Orthorhombic CuSnO3 from first principles

This crystal was modelled from CdSnO3 (Pnma) by replacing Cd by Cu.

Method
Our DFT code relaxed the cell in PBEsol, with our DFT code's soft PAW datasets, plane waves to 420 eV, Gaussian smearing of 0.1 eV. That geometry also served for LDA+U (VASP; U = 7 eV on Cu d). A copy was also relaxed with the machine-learned potential SevenNet-l3i5.

Computing times, on virtual CPUs of a shared AMD EPYC server
Method | k-points | One run
PBEsol (our DFT code) | 5×4×6 | 2.2 min on 1 CPU
LDA+U (VASP) | 5×4×6 | not given
r2SCAN (our DFT code) | 5×4×6 | 2 min on 2 CPUs
TASK (VASP) | 5×4×6 | not given
HSE06 (our DFT code) | 5×4×6 | 1.8 min on 12 CPUs
SevenNet-l3i5 | n/a | under 1 s on 1 CPU
One run is the wall time to compute the 20-atom cell from scratch, at fixed geometry with those k-points, plus any analysis of its bands, orbitals and charges, which differs between methods.

A machine-learned potential finds that this structure, once disturbed, distorts and gains at least 36 meV per atom. The density of states is a broadened average over interpolated bands, and can be 20% or more from the value at the Fermi level itself. Bulk CuSnO3 was computed with parallel spins. At its relaxed geometry under PBEsol, the lower of two antiparallel starts ends about 45 meV per magnetic atom higher, and no other order was tried.

Structure
{"space_group": "Pnma (No. 62)", "abc_angstrom": [5.345, 7.647, 5.332], "angles": [90, 90, 90], "sites": [["O", "4c", 0.0955, 0.75, 0.1303], ["O", "8d", 0.3329, 0.0704, 0.1636], ["Cu", "4c", 0.032, 0.25, 0.502], ["Sn", "4a", 0, 0, 0]]}

Properties
Property | PBEsol | LDA+U | SevenNet-l3i5
Band gap (eV) | 0.00 | 1.11 | n/a
Formation energy (eV/atom) | −1.087 | n/a | −1.044
Spin moment per atom (μB) | 0.20 | 0.21 | n/a
Volume per atom (Å³) | 10.90 | n/a | 11.31
Density of states within 0.4 eV of E_F (states/eV per atom) | 0.53 | n/a | n/a
Highest phonon at Γ (cm⁻¹) | 649 | n/a | 614

It has no band gap in PBEsol, and the states at the Fermi level are mainly Cu d and O p. TASK in the program VASP disagrees on the density of states within 0.4 eV of E_F, giving 0.36 states/eV per atom.

Stability
At 0 K, PBEsol finds it unstable, with imaginary vibration at the zone centre (down to 168i cm⁻¹).